Crystal record: Y2InGaN4 (Amm2)

This crystal was derived from Sc2InGaN4 (Amm2; itself made from InN by substitution) by replacing Sc by Y.

How was it computed?
We optimised the atoms and lattice with plane-wave r2SCAN in our DFT code, keeping the symmetry. We then ran the hybrid HSE06 (VASP) on the result. For comparison we relaxed it with PBEsol (our DFT code).

Computing times, on virtual CPUs of a shared AMD EPYC server
Method | k-points | One run
r2SCAN (our DFT code) | 7×5×5 | 45 s on 1 CPU
PBEsol (our DFT code) | 7×5×5 | 31 s on 1 CPU
r2SCAN+D3(BJ) (our DFT code) | 7×5×5 | 26 s on 1 CPU
PBEsol0 (VASP) | 4×3×3 | not given
HSE06 (VASP) | 4×3×3 | not given
One run is the wall time to compute the 8-atom cell from scratch, at fixed geometry with those k-points, plus any analysis of its bands, orbitals and charges, which differs between methods.

Where are the atoms?
data_Y2InGaN4
_symmetry_space_group_name_H-M 'Amm2'
_symmetry_Int_Tables_number 38
_cell_length_a 3.571
_cell_length_b 7.156
_cell_length_c 9.861
_cell_angle_alpha 90
_cell_angle_beta 90
_cell_angle_gamma 90
loop_
_atom_site_label
_atom_site_fract_x
_atom_site_fract_y
_atom_site_fract_z
N1 0.5 0 0.3816
N2 0 0.2309 0.1132
N3 0.5 0 0.89
Y1 0.5 0.2486 0.2497
Ga1 0 0 0.9991
In1 0 0 0.5034

Y has 4 N at 2.20 to 2.27 Å; In has 4 N at 2.15 to 2.21 Å; Ga has 4 N at 2.00 to 2.08 Å.

What is known of its stability?
At 0 K, r2SCAN finds no imaginary vibration at the zone centre.

What does the calculation predict?
Property | r2SCAN | HSE06 | PBEsol
Band gap (eV) | 0.77 | 1.56 | 0.37
Formation energy (eV/atom) | −0.894 | n/a | −0.787
Volume per atom (Å³) | 15.75 | n/a | 15.54
Mean static permittivity | 12.9 | n/a | n/a
Bulk modulus (GPa) | n/a | n/a | 128
Harmonic-mean electron mass (m_e) | 0.226 | n/a | 0.214

In r2SCAN the gap is indirect; the valence edge is mainly N p. The hybrid PBEsol0 in the program VASP disagrees on the band gap, giving 2.18 eV.